Relaxed structures: Nb2AlC

In Nb2AlC, one Nb atom in 16 was replaced by Cr, Pb or Bi. All runs used one cell of 32 atoms, in which the atoms and the lattice relaxed.

Nb2AlC (P63/mmc), relaxed in N12 (VASP):
{"group": "P6_3/mmc", "cell": {"a": 3.087, "c": 13.846}, "sites": [["Al", "2c", "1/3", "2/3", 0.25], ["C", "2a", 0, 0, 0], ["Nb", "4f", "1/3", "2/3", 0.5878]]}

Nb2AlC (P63/mmc), relaxed in rev-vdW-DF2 (CP2K):
{"group": "P6_3/mmc", "cell": {"a": 3.123, "c": 13.94}, "sites": [["Al", "2c", "1/3", "2/3", 0.25], ["C", "2a", 0, 0, 0], ["Nb", "4f", "1/3", "2/3", 0.5894]]}

Cr substituting for Nb in Nb2AlC (P63/mmc), 1 in 16, relaxed in r2SCAN (our DFT code):
{"group": "P3m1", "cell": {"a": 6.19, "c": 13.843}, "sites": [["Al", "1a", 0, 0, 0.251], ["Al", "1c", "2/3", "1/3", 0.749], ["Al", "3d", 0.1561, 0.3122, 0.746], ["Al", "3d", 0.5003, 0.0007, 0.2514], ["C", "1b", "1/3", "2/3", 0.5015], ["C", "1b", "1/3", "2/3", 0.9986], ["C", "3d", 0.3273, 0.1637, 0.5047], ["C", "3d", 0.3349, 0.1674, 0.9989], ["Cr", "1a", 0, 0, 0.5795], ["Nb", "1a", 0, 0, 0.9113], ["Nb", "1c", "2/3", "1/3", 0.089], ["Nb", "1c", "2/3", "1/3", 0.4138], ["Nb", "3d", 0.0004, 0.5002, 0.591], ["Nb", "3d", 0.0007, 0.5004, 0.9076], ["Nb", "3d", 0.1661, 0.3322, 0.4133], ["Nb", "3d", 0.167, 0.3339, 0.0893]]}

Cr substituting for Nb in Nb2AlC (P63/mmc), 1 in 16, relaxed in PBEsol (our DFT code):
{"group": "P3m1", "cell": {"a": 6.161, "c": 13.752}, "sites": [["Al", "1a", 0, 0, 0.2509], ["Al", "1c", "2/3", "1/3", 0.7491], ["Al", "3d", 0.1573, 0.3145, 0.7461], ["Al", "3d", 0.5004, 0.0008, 0.2514], ["C", "1b", "1/3", "2/3", 0.5014], ["C", "1b", "1/3", "2/3", 0.9986], ["C", "3d", 0.327, 0.1635, 0.5046], ["C", "3d", 0.3348, 0.1674, 0.999], ["Cr", "1a", 0, 0, 0.5792], ["Nb", "1a", 0, 0, 0.9115], ["Nb", "1c", "2/3", "1/3", 0.0887], ["Nb", "1c", "2/3", "1/3", 0.4143], ["Nb", "3d", 0.0006, 0.5003, 0.5906], ["Nb", "3d", 0.0006, 0.5003, 0.9081], ["Nb", "3d", 0.1661, 0.3322, 0.4135], ["Nb", "3d", 0.1669, 0.3339, 0.0889]]}

Cr substituting for Nb in Nb2AlC (P63/mmc), 1 in 16, relaxed in N12 (VASP):
{"group": "P3m1", "cell": {"a": 6.153, "c": 13.741}, "sites": [["Al", "1a", 0, 0, 0.2509], ["Al", "1c", "2/3", "1/3", 0.7493], ["Al", "3d", 0.1573, 0.3145, 0.7457], ["Al", "3d", 0.5002, 0.0004, 0.2514], ["C", "1b", "1/3", "2/3", 0.5016], ["C", "1b", "1/3", "2/3", 0.9985], ["C", "3d", 0.328, 0.164, 0.5045], ["C", "3d", 0.3348, 0.1674, 0.9989], ["Cr", "1a", 0, 0, 0.5787], ["Nb", "1a", 0, 0, 0.9125], ["Nb", "1c", "2/3", "1/3", 0.0875], ["Nb", "1c", "2/3", "1/3", 0.4154], ["Nb", "3d", 0.0005, 0.5003, 0.9092], ["Nb", "3d", 0.0007, 0.5004, 0.5897], ["Nb", "3d", 0.1661, 0.3321, 0.4149], ["Nb", "3d", 0.167, 0.3339, 0.0876]]}

Cr substituting for Nb in Nb2AlC (P63/mmc), 1 in 16, relaxed in r2SCAN+SOC (our DFT code):
{"group": "P3m1", "cell": {"a": 6.191, "c": 13.843}, "sites": [["Al", "1a", 0, 0, 0.2509], ["Al", "1c", "2/3", "1/3", 0.749], ["Al", "3d", 0.1561, 0.3122, 0.746], ["Al", "3d", 0.5003, 0.0007, 0.2514], ["C", "1b", "1/3", "2/3", 0.5015], ["C", "1b", "1/3", "2/3", 0.9986], ["C", "3d", 0.3273, 0.1636, 0.5047], ["C", "3d", 0.3349, 0.1674, 0.9989], ["Cr", "1a", 0, 0, 0.5795], ["Nb", "1a", 0, 0, 0.9113], ["Nb", "1c", "2/3", "1/3", 0.089], ["Nb", "1c", "2/3", "1/3", 0.4137], ["Nb", "3d", 0.0005, 0.5002, 0.591], ["Nb", "3d", 0.0007, 0.5004, 0.9076], ["Nb", "3d", 0.1661, 0.3322, 0.4133], ["Nb", "3d", 0.1669, 0.3339, 0.0893]]}

Cr substituting for Nb in Nb2AlC (P63/mmc), 1 in 16, relaxed in HSE06 (our DFT code):
{"group": "P3m1", "cell": {"a": 6.174, "c": 13.739}, "sites": [["Al", "1a", 0, 0, 0.251], ["Al", "1c", "2/3", "1/3", 0.7488], ["Al", "3d", 0.1563, 0.3127, 0.746], ["Al", "3d", 0.5001, 0.0002, 0.2514], ["C", "1b", "1/3", "2/3", 0.5014], ["C", "1b", "1/3", "2/3", 0.9986], ["C", "3d", 0.3292, 0.1646, 0.5048], ["C", "3d", 0.3349, 0.1674, 0.9989], ["Cr", "1a", 0, 0, 0.577], ["Nb", "1a", 0, 0, 0.9117], ["Nb", "1c", "2/3", "1/3", 0.0884], ["Nb", "1c", "2/3", "1/3", 0.4145], ["Nb", "3d", 0.0006, 0.5003, 0.5907], ["Nb", "3d", 0.0007, 0.5003, 0.9081], ["Nb", "3d", 0.1661, 0.3321, 0.4142], ["Nb", "3d", 0.167, 0.3341, 0.0888]]}

Cr substituting for Nb in Nb2AlC (P63/mmc), 1 in 16, relaxed in HSE12s (our DFT code):
{"group": "P3m1", "cell": {"a": 6.17, "c": 13.73}, "sites": [["Al", "1a", 0, 0, 0.2509], ["Al", "1c", "2/3", "1/3", 0.7488], ["Al", "3d", 0.0009, 0.5004, 0.2514], ["Al", "3d", 0.1572, 0.3144, 0.7464], ["C", "1b", "1/3", "2/3", 0.5012], ["C", "1b", "1/3", "2/3", 0.9986], ["C", "3d", 0.3329, 0.1665, 0.5045], ["C", "3d", 0.3347, 0.1674, 0.999], ["Cr", "1a", 0, 0, 0.5755], ["Nb", "1a", 0, 0, 0.9114], ["Nb", "1c", "2/3", "1/3", 0.0885], ["Nb", "1c", "2/3", "1/3", 0.414], ["Nb", "3d", 0.0005, 0.5002, 0.5905], ["Nb", "3d", 0.0005, 0.5002, 0.9086], ["Nb", "3d", 0.166, 0.332, 0.4147], ["Nb", "3d", 0.167, 0.3339, 0.0886]]}

Pb substituting for Nb in Nb2AlC (P63/mmc), 1 in 16, relaxed in r2SCAN (our DFT code):
{"group": "P3m1", "cell": {"a": 6.228, "c": 14.178}, "sites": [["Al", "1a", 0, 0, 0.2477], ["Al", "1c", "2/3", "1/3", 0.7482], ["Al", "3d", 0.0056, 0.5028, 0.2471], ["Al", "3d", 0.186, 0.3721, 0.7616], ["C", "1b", "1/3", "2/3", 0.0018], ["C", "1b", "1/3", "2/3", 0.4955], ["C", "3d", 0.3315, 0.1658, 0.002], ["C", "3d", 0.3389, 0.1694, 0.4907], ["Nb", "1a", 0, 0, 0.9097], ["Nb", "1c", "2/3", "1/3", 0.0907], ["Nb", "1c", "2/3", "1/3", 0.3999], ["Nb", "3d", 0.166, 0.332, 0.4069], ["Nb", "3d", 0.1663, 0.3325, 0.0889], ["Nb", "3d", 0.5018, 0.0036, 0.9157], ["Nb", "3d", 0.5044, 0.0087, 0.5785], ["Pb", "1a", 0, 0, 0.6318]]}

Pb substituting for Nb in Nb2AlC (P63/mmc), 1 in 16, relaxed in PBEsol (our DFT code):
{"group": "P3m1", "cell": {"a": 6.195, "c": 14.084}, "sites": [["Al", "1a", 0, 0, 0.2476], ["Al", "1c", "2/3", "1/3", 0.7481], ["Al", "3d", 0.0039, 0.502, 0.2472], ["Al", "3d", 0.1845, 0.369, 0.7615], ["C", "1b", "1/3", "2/3", 0.0018], ["C", "1b", "1/3", "2/3", 0.4952], ["C", "3d", 0.3315, 0.1657, 0.0021], ["C", "3d", 0.3374, 0.1687, 0.4912], ["Nb", "1a", 0, 0, 0.9108], ["Nb", "1c", "2/3", "1/3", 0.09], ["Nb", "1c", "2/3", "1/3", 0.4014], ["Nb", "3d", 0.1661, 0.3323, 0.4071], ["Nb", "3d", 0.1664, 0.3328, 0.0887], ["Nb", "3d", 0.5017, 0.0034, 0.916], ["Nb", "3d", 0.5037, 0.0074, 0.5787], ["Pb", "1a", 0, 0, 0.6279]]}

Pb substituting for Nb in Nb2AlC (P63/mmc), 1 in 16, relaxed in N12 (VASP):
{"group": "P3m1", "cell": {"a": 6.185, "c": 14.084}, "sites": [["Al", "1a", 0, 0, 0.2475], ["Al", "1c", "2/3", "1/3", 0.7472], ["Al", "3d", 0.0024, 0.5012, 0.2471], ["Al", "3d", 0.1844, 0.3687, 0.7617], ["C", "1b", "1/3", "2/3", 0.0015], ["C", "1b", "1/3", "2/3", 0.4948], ["C", "3d", 0.3314, 0.1657, 0.0019], ["C", "3d", 0.3357, 0.1679, 0.4919], ["Nb", "1a", 0, 0, 0.9121], ["Nb", "1c", "2/3", "1/3", 0.0885], ["Nb", "1c", "2/3", "1/3", 0.4033], ["Nb", "3d", 0.1661, 0.3321, 0.4082], ["Nb", "3d", 0.1664, 0.3328, 0.0876], ["Nb", "3d", 0.5017, 0.0034, 0.9168], ["Nb", "3d", 0.5033, 0.0066, 0.5778], ["Pb", "1a", 0, 0, 0.626]]}

Pb substituting for Nb in Nb2AlC (P63/mmc), 1 in 16, relaxed in r2SCAN+SOC (our DFT code):
{"group": "P3m1", "cell": {"a": 6.228, "c": 14.181}, "sites": [["Al", "1a", 0, 0, 0.2476], ["Al", "1c", "2/3", "1/3", 0.7484], ["Al", "3d", 0.0058, 0.5029, 0.247], ["Al", "3d", 0.1866, 0.3733, 0.7616], ["C", "1b", "1/3", "2/3", 0.0018], ["C", "1b", "1/3", "2/3", 0.4954], ["C", "3d", 0.3315, 0.1658, 0.002], ["C", "3d", 0.339, 0.1695, 0.4905], ["Nb", "1a", 0, 0, 0.9098], ["Nb", "1c", "2/3", "1/3", 0.0906], ["Nb", "1c", "2/3", "1/3", 0.3997], ["Nb", "3d", 0.1659, 0.3319, 0.4068], ["Nb", "3d", 0.1663, 0.3325, 0.0889], ["Nb", "3d", 0.5017, 0.0035, 0.9157], ["Nb", "3d", 0.5044, 0.0089, 0.5783], ["Pb", "1a", 0, 0, 0.6344]]}

Pb substituting for Nb in Nb2AlC (P63/mmc), 1 in 16, relaxed in HSE06 (our DFT code):
{"group": "P3m1", "cell": {"a": 6.204, "c": 14.104}, "sites": [["Al", "1a", 0, 0, 0.2475], ["Al", "1c", "2/3", "1/3", 0.7482], ["Al", "3d", 0.0048, 0.5024, 0.247], ["Al", "3d", 0.1846, 0.3692, 0.7622], ["C", "1b", "1/3", "2/3", 0.0018], ["C", "1b", "1/3", "2/3", 0.4953], ["C", "3d", 0.3317, 0.1658, 0.0021], ["C", "3d", 0.3381, 0.169, 0.491], ["Nb", "1a", 0, 0, 0.9108], ["Nb", "1c", "2/3", "1/3", 0.09], ["Nb", "1c", "2/3", "1/3", 0.4001], ["Nb", "3d", 0.1661, 0.3322, 0.4072], ["Nb", "3d", 0.1662, 0.3325, 0.0884], ["Nb", "3d", 0.5018, 0.0036, 0.9164], ["Nb", "3d", 0.5043, 0.0087, 0.5779], ["Pb", "1a", 0, 0, 0.6297]]}

Pb substituting for Nb in Nb2AlC (P63/mmc), 1 in 16, relaxed in HSE12s (our DFT code):
{"group": "P3m1", "cell": {"a": 6.194, "c": 14.099}, "sites": [["Al", "1a", 0, 0, 0.2475], ["Al", "1c", "2/3", "1/3", 0.7483], ["Al", "3d", 0.0046, 0.5023, 0.247], ["Al", "3d", 0.1845, 0.3689, 0.7621], ["C", "1b", "1/3", "2/3", 0.0018], ["C", "1b", "1/3", "2/3", 0.4953], ["C", "3d", 0.3318, 0.1659, 0.0021], ["C", "3d", 0.3383, 0.1691, 0.491], ["Nb", "1a", 0, 0, 0.911], ["Nb", "1c", "2/3", "1/3", 0.0898], ["Nb", "1c", "2/3", "1/3", 0.4003], ["Nb", "3d", 0.1661, 0.3321, 0.4074], ["Nb", "3d", 0.1662, 0.3325, 0.0883], ["Nb", "3d", 0.5017, 0.0034, 0.9165], ["Nb", "3d", 0.5043, 0.0085, 0.5778], ["Pb", "1a", 0, 0, 0.6294]]}

Bi substituting for Nb in Nb2AlC (P63/mmc), 1 in 16, relaxed in r2SCAN (our DFT code):
{"group": "P3m1", "cell": {"a": 6.247, "c": 14.181}, "sites": [["Al", "1a", 0, 0, 0.2476], ["Al", "1c", "2/3", "1/3", 0.7492], ["Al", "3d", 0.0078, 0.5039, 0.2467], ["Al", "3d", 0.189, 0.3779, 0.7625], ["Bi", "1a", 0, 0, 0.6356], ["C", "1b", "1/3", "2/3", 0.0025], ["C", "1b", "1/3", "2/3", 0.4947], ["C", "3d", 0.3312, 0.1656, 0.0022], ["C", "3d", 0.3429, 0.1715, 0.4904], ["Nb", "1a", 0, 0, 0.9095], ["Nb", "1c", "2/3", "1/3", 0.0911], ["Nb", "1c", "2/3", "1/3", 0.3968], ["Nb", "3d", 0.1657, 0.3315, 0.4067], ["Nb", "3d", 0.166, 0.332, 0.0888], ["Nb", "3d", 0.5015, 0.0031, 0.9166], ["Nb", "3d", 0.5052, 0.0104, 0.5772]]}

Bi substituting for Nb in Nb2AlC (P63/mmc), 1 in 16, relaxed in PBEsol (our DFT code):
{"group": "P3m1", "cell": {"a": 6.213, "c": 14.081}, "sites": [["Al", "1a", 0, 0, 0.2477], ["Al", "1c", "2/3", "1/3", 0.7487], ["Al", "3d", 0.0057, 0.5029, 0.2469], ["Al", "3d", 0.1869, 0.3738, 0.7621], ["Bi", "1a", 0, 0, 0.6294], ["C", "1b", "1/3", "2/3", 0.0024], ["C", "1b", "1/3", "2/3", 0.4946], ["C", "3d", 0.331, 0.1655, 0.0022], ["C", "3d", 0.3416, 0.1708, 0.4912], ["Nb", "1a", 0, 0, 0.9104], ["Nb", "1c", "2/3", "1/3", 0.0904], ["Nb", "1c", "2/3", "1/3", 0.3986], ["Nb", "3d", 0.1659, 0.3317, 0.4071], ["Nb", "3d", 0.1661, 0.3322, 0.0886], ["Nb", "3d", 0.5015, 0.0031, 0.9168], ["Nb", "3d", 0.5043, 0.0086, 0.5778]]}

Bi substituting for Nb in Nb2AlC (P63/mmc), 1 in 16, relaxed in N12 (VASP):
{"group": "P3m1", "cell": {"a": 6.203, "c": 14.077}, "sites": [["Al", "1a", 0, 0, 0.2477], ["Al", "1c", "2/3", "1/3", 0.7476], ["Al", "3d", 0.0041, 0.5021, 0.2469], ["Al", "3d", 0.1866, 0.3733, 0.7621], ["Bi", "1a", 0, 0, 0.6269], ["C", "1b", "1/3", "2/3", 0.0019], ["C", "1b", "1/3", "2/3", 0.4944], ["C", "3d", 0.3311, 0.1655, 0.0021], ["C", "3d", 0.3402, 0.1701, 0.4918], ["Nb", "1a", 0, 0, 0.9118], ["Nb", "1c", "2/3", "1/3", 0.089], ["Nb", "1c", "2/3", "1/3", 0.4006], ["Nb", "3d", 0.1658, 0.3316, 0.4083], ["Nb", "3d", 0.1662, 0.3323, 0.0874], ["Nb", "3d", 0.5016, 0.0033, 0.9176], ["Nb", "3d", 0.5039, 0.0079, 0.5771]]}

Bi substituting for Nb in Nb2AlC (P63/mmc), 1 in 16, relaxed in r2SCAN+SOC (our DFT code):
{"group": "P3m1", "cell": {"a": 6.246, "c": 14.194}, "sites": [["Al", "1a", 0, 0, 0.2474], ["Al", "1c", "2/3", "1/3", 0.7492], ["Al", "3d", 0.0077, 0.5038, 0.2466], ["Al", "3d", 0.1896, 0.3792, 0.7629], ["Bi", "1a", 0, 0, 0.6384], ["C", "1b", "1/3", "2/3", 0.0025], ["C", "1b", "1/3", "2/3", 0.4944], ["C", "3d", 0.3312, 0.1656, 0.0022], ["C", "3d", 0.3427, 0.1713, 0.49], ["Nb", "1a", 0, 0, 0.9098], ["Nb", "1c", "2/3", "1/3", 0.091], ["Nb", "1c", "2/3", "1/3", 0.3965], ["Nb", "3d", 0.1657, 0.3314, 0.4065], ["Nb", "3d", 0.166, 0.332, 0.0887], ["Nb", "3d", 0.5016, 0.0032, 0.9167], ["Nb", "3d", 0.5054, 0.0107, 0.5766]]}

Bi substituting for Nb in Nb2AlC (P63/mmc), 1 in 16, relaxed in HSE06 (our DFT code):
{"group": "P3m1", "cell": {"a": 6.22, "c": 14.117}, "sites": [["Al", "1a", 0, 0, 0.2475], ["Al", "1c", "2/3", "1/3", 0.7492], ["Al", "3d", 0.0068, 0.5034, 0.2466], ["Al", "3d", 0.1878, 0.3755, 0.7629], ["Bi", "1a", 0, 0, 0.6332], ["C", "1b", "1/3", "2/3", 0.0025], ["C", "1b", "1/3", "2/3", 0.4944], ["C", "3d", 0.3313, 0.1656, 0.0023], ["C", "3d", 0.3427, 0.1714, 0.4907], ["Nb", "1a", 0, 0, 0.9106], ["Nb", "1c", "2/3", "1/3", 0.0905], ["Nb", "1c", "2/3", "1/3", 0.3969], ["Nb", "3d", 0.1658, 0.3315, 0.407], ["Nb", "3d", 0.1659, 0.3318, 0.0883], ["Nb", "3d", 0.5015, 0.0031, 0.9173], ["Nb", "3d", 0.5051, 0.0101, 0.5766]]}

Bi substituting for Nb in Nb2AlC (P63/mmc), 1 in 16, relaxed in HSE12s (our DFT code):
{"group": "P3m1", "cell": {"a": 6.208, "c": 14.118}, "sites": [["Al", "1a", 0, 0, 0.2475], ["Al", "1c", "2/3", "1/3", 0.7493], ["Al", "3d", 0.0066, 0.5033, 0.2466], ["Al", "3d", 0.1877, 0.3754, 0.763], ["Bi", "1a", 0, 0, 0.6334], ["C", "1b", "1/3", "2/3", 0.0026], ["C", "1b", "1/3", "2/3", 0.4944], ["C", "3d", 0.3314, 0.1657, 0.0023], ["C", "3d", 0.3426, 0.1713, 0.4906], ["Nb", "1a", 0, 0, 0.9109], ["Nb", "1c", "2/3", "1/3", 0.0903], ["Nb", "1c", "2/3", "1/3", 0.3969], ["Nb", "3d", 0.1658, 0.3315, 0.4072], ["Nb", "3d", 0.1659, 0.3318, 0.0881], ["Nb", "3d", 0.5015, 0.003, 0.9174], ["Nb", "3d", 0.5051, 0.0102, 0.5764]]}

Bi substituting for Nb in Nb2AlC (P63/mmc), 1 in 16, relaxed in rev-vdW-DF2 (CP2K):
{"group": "P3m1", "cell": {"a": 6.285, "c": 14.18}, "sites": [["Al", "1a", 0, 0, 0.2474], ["Al", "1c", "2/3", "1/3", 0.7488], ["Al", "3d", 0.0072, 0.5036, 0.2466], ["Al", "3d", 0.1892, 0.3784, 0.763], ["Bi", "1a", 0, 0, 0.634], ["C", "1b", "1/3", "2/3", 0.0025], ["C", "1b", "1/3", "2/3", 0.4942], ["C", "3d", 0.3307, 0.1653, 0.0024], ["C", "3d", 0.3423, 0.1711, 0.4903], ["Nb", "1a", 0, 0, 0.9097], ["Nb", "1c", "2/3", "1/3", 0.0913], ["Nb", "1c", "2/3", "1/3", 0.3968], ["Nb", "3d", 0.1657, 0.3314, 0.4064], ["Nb", "3d", 0.166, 0.332, 0.0889], ["Nb", "3d", 0.5018, 0.0036, 0.9169], ["Nb", "3d", 0.5048, 0.0096, 0.5771]]}
